Cr3SiP (P-421m)

This crystal was built from Cr3GeP (P-421m; itself made from Cr3GeN by substitution) by replacing Ge by Si.

How was it computed?
PBEsol: plane-wave DFT (VASP), gave the structure
MACE-MPA-0: machine-learned potential, relaxed for itself

Computing times, on virtual CPUs of a shared Intel Xeon server
Method | k-points | One run
PBEsol (VASP) | 6×6×7 | 4.2 min on 2 CPUs
MACE-MPA-0 | n/a | under 1 s on 1 CPU
One run is the wall time to compute the 10-atom cell from scratch, at fixed geometry with those k-points, plus any analysis of its bands, orbitals and charges, which differs between methods.

A machine-learned potential finds that this structure, once disturbed, distorts and gains at least 282 meV per atom. The formation energy's elemental references include orthorhombic P. The density of states is a broadened average over interpolated bands, and can be 20% or more from the value at the Fermi level itself. Bulk Cr3SiP was computed with parallel spins. At its relaxed geometry under PBEsol, one antiparallel start ends about 55 meV per magnetic atom higher, and no other order was tried.

Where are the atoms?
Tetragonal, P-421m (No. 113), with a = 5.333 Å, c = 4.614 Å
P 2a (0, 0, 0)
Cr 4e (0.350, 0.150, 0.173), 2b (0, 0, 1/2)
Si 2c (0, 1/2, 0.365)

What does the calculation predict?
Formation energy (eV/atom): PBEsol gives 0.046, MACE-MPA-0 gives 0.096
Spin moment per atom (μB): PBEsol gives 0.16
Volume per atom (Å³): PBEsol gives 13.12, MACE-MPA-0 gives 13.29
Density of states at E_F (states/eV per atom): PBEsol gives 0.63

It has no band gap in PBEsol, and the states at the Fermi level are mainly Cr d.

What is known of its stability?
At 0 K, MACE-MPA-0 finds it unstable, with imaginary vibration at the zone centre (down to 109i cm⁻¹). In PBEsol it is unstable against its elements.